Relaxed structures: PbMg2Se3

In PbMg2Se3, every Pb atom was replaced by Ge, Cd or Hg. Each began in the structure of PbMg2Se3, and the atoms and the lattice relaxed within its symmetry.

GeMg2Se3 (P-3m1), relaxed in PBE (VASP):
{"group": "P-3m1", "cell": {"a": 3.945, "c": 9.661}, "sites": [["Ge", "1a", 0, 0, 0], ["Mg", "2d", "1/3", "2/3", 0.6634], ["Se", "1b", 0, 0, 0.5], ["Se", "2d", "1/3", "2/3", 0.1749]]}

CdMg2Se3 (P-3m1), relaxed in PBE (VASP):
{"group": "P-3m1", "cell": {"a": 3.953, "c": 9.69}, "sites": [["Cd", "1a", 0, 0, 0], ["Mg", "2d", "1/3", "2/3", 0.6626], ["Se", "1b", 0, 0, 0.5], ["Se", "2d", "1/3", "2/3", 0.1765]]}

HgMg2Se3 (P-3m1), held on the lattice of PbMg2Se3, relaxed in PBE (VASP):
{"group": "P-3m1", "cell": {"a": 4.043, "c": 10.103}, "sites": [["Hg", "1a", 0, 0, 0], ["Mg", "2d", "1/3", "2/3", 0.6613], ["Se", "1b", 0, 0, 0.5], ["Se", "2d", "1/3", "2/3", 0.1802]]}
